Trigonal Ti4Ir7Pt from first principles

Ti4Ir7Pt was derived from Mo4Ru7Pt (P3m1; itself made from Ru by substitution) by replacing Ru by Ir, then replacing Mo by Ti.

Quantum ESPRESSO relaxed the cell in PBE, with GBRV 1.5 ultrasoft PBE pseudopotentials, cutoffs of 50 Ry for the orbitals and 400 Ry for the density, and Gaussian smearing of 0.1 eV. A copy was also relaxed with the machine-learned potential PET-OMAD-S.

Computing times, on virtual CPUs of a shared server
Method | k-points | One run
PBE (Quantum ESPRESSO) | 13×13×1 | 2.9 min on 8 CPUs
r2SCAN (VASP) | 13×13×1 | not given
PET-OMAD-S | n/a | under 1 s on 1 CPU
One run is the wall time to compute the 12-atom cell from scratch, at fixed geometry with those k-points, plus any analysis of its bands, orbitals and charges, which differs between methods.

The density of states is a broadened average over interpolated bands, and can be 20% or more from the value at the Fermi level itself.

The crystal is trigonal (P3m1). Its primitive cell in POSCAR format:
Ti4Ir7Pt
1.0
-1.3969 2.4196 0
-1.3969 -2.4196 0
0 0 26.682
Ti Ir Pt
4 7 1
Direct
0.3333 0.6667 0.2046
0.6667 0.3333 0.292
0.6667 0.3333 0.628
0.6667 0.3333 0.9577
0.3333 0.6667 0.0362
0.6667 0.3333 0.1241
0.3333 0.6667 0.375
0.6667 0.3333 0.4572
0.3333 0.6667 0.7091
0.6667 0.3333 0.7929
0.3333 0.6667 0.8772
0.3333 0.6667 0.5459

Property | Method and value
Formation energy (eV/atom) | PBE gives −0.266, PET-OMAD-S gives −0.269
Volume per atom (Å³) | PBE gives 15.03, PET-OMAD-S gives 14.52
Bulk modulus (GPa) | PET-OMAD-S gives 245
Density of states within 0.4 eV of E_F (states/eV per atom) | PBE gives 1.18

It has no band gap in PBE, and the states at the Fermi level are mainly Ir d and Ti d.

At 0 K, PET-OMAD-S finds no imaginary vibration at the zone centre.